MgAs2 (I4122)

This crystal was modelled from CdAs2 (I4122) by replacing Cd by Mg.

r2SCAN: meta-GGA DFT (VASP), gave the structure
G0W0@r2SCAN: many-body GW (VASP), at the r2SCAN geometry

Computing times, on virtual CPUs of a shared Intel Xeon server
Method | k-points | One run
r2SCAN (VASP) | 6×6×6 | not given
TASK (GPAW) | 6×6×6 | 89 s on 2 CPUs
SCAN (VASP) | 6×6×6 | not given
HSE06 (VASP) | 3×3×3 | not given
G0W0@r2SCAN (VASP) | 4×4×4 | not given
One run is the wall time to compute the 6-atom cell from scratch, at fixed geometry with those k-points, plus any analysis of its bands, orbitals and charges, which differs between methods.

The G0W0@r2SCAN gap is rough, as its basis and k-mesh aren't fully converged. A mobility here is the drift mobility that phonons alone allow, with no impurities, defects or alloy disorder; a Hall mobility can be 0.6 to 2 times that. It is from the Boltzmann equation at the r2SCAN geometry, with bands fitted to a separate HSE06 run and spin–orbit coupling added. The phonons and couplings are PBEsol's, as the program for them takes no meta-GGA. The phonons are adjusted to match the speeds of sound and zone-centre vibrations of r2SCAN (VASP), and PBEsol's permittivity is lowered by a rule tuned to measured ones. In tests with r2SCAN the mobility was 0.7 to 1.2 times the highest measured one for the purest crystals (Si, Ge, GaAs and InP). Across 33 crystals this ratio was typically 1.3, as it was with PBEsol, and between 0.8 and 5 in four cases out of five. A change of under about 10% can be numerical.

Band gap (eV): r2SCAN gives 1.17, G0W0@r2SCAN gives 1.61
Formation energy (eV/atom): r2SCAN gives −0.431
Volume per atom (Å³): r2SCAN gives 24.13
Electron mobility at 300 K (mean over directions), in cm²/(V s): r2SCAN gives 837

In r2SCAN the gap is direct; the valence edge is mainly As p; the conduction edge is mainly As s and As p. PBEsol+D3 in the program GPAW disagrees on the band gap, giving 0.70 eV. PBEsol in the program Quantum ESPRESSO disagrees on the band gap, giving 0.71 eV.

At 0 K, r2SCAN finds no imaginary vibration at the zone centre.

The crystal is tetragonal (I4122). Its primitive cell in POSCAR format:
MgAs2
1.0
-3.9683 3.9683 2.2987
3.9683 -3.9683 2.2987
3.9683 3.9683 -2.2987
As Mg
4 2
Direct
0.375 0.5688 0.6938
0.3188 0.125 0.6938
0.875 0.6812 0.3062
0.4312 0.625 0.3062
0 0 0
0.75 0.25 0.5